Relaxed structures: EuRu2GaAs

Biaxial strain was applied to EuRu2GaAs in the (001) plane. Positive strain is tensile. Indices refer to the conventional cell of the ordered crystal (I4mm). The atoms and the rest of the lattice relaxed, so that the only stress is the imposed one.

EuRu2GaAs (I4mm), -0.75% biaxial strain in the (001) plane, spin-polarized, relaxed in PBE (VASP):
{"group": "I4mm", "cell": {"a": 4.27, "c": 10.249}, "sites": [["As", "2a", 0, 0, 0.364], ["Eu", "2a", 0, 0, 0.0003], ["Ga", "2a", 0, 0, 0.6297], ["Ru", "4b", 0, 0.5, 0.253]]}

EuRu2GaAs (I4mm), +0.75% biaxial strain in the (001) plane, spin-polarized, relaxed in PBE (VASP):
{"group": "I4mm", "cell": {"a": 4.334, "c": 10.087}, "sites": [["As", "2a", 0, 0, 0.3609], ["Eu", "2a", 0, 0, 0.0011], ["Ga", "2a", 0, 0, 0.6321], ["Ru", "4b", 0, 0.5, 0.253]]}

EuRu2GaAs (I4mm), +1.5% biaxial strain in the (001) plane, spin-polarized, relaxed in PBE (VASP):
{"group": "I4mm", "cell": {"a": 4.367, "c": 10.016}, "sites": [["As", "2a", 0, 0, 0.3595], ["Eu", "2a", 0, 0, 0.0014], ["Ga", "2a", 0, 0, 0.6332], ["Ru", "4b", 0, 0.5, 0.253]]}

EuRu2GaAs (I4mm), +1.5% biaxial strain in the (001) plane, other dimensions held, spin-polarized, relaxed in PBE (VASP):
{"group": "I4mm", "cell": {"a": 4.367, "c": 10.165}, "sites": [["As", "2a", 0, 0, 0.3587], ["Eu", "2a", 0, 0, 0.0015], ["Ga", "2a", 0, 0, 0.6341], ["Ru", "4b", 0, 0.5, 0.2529]]}
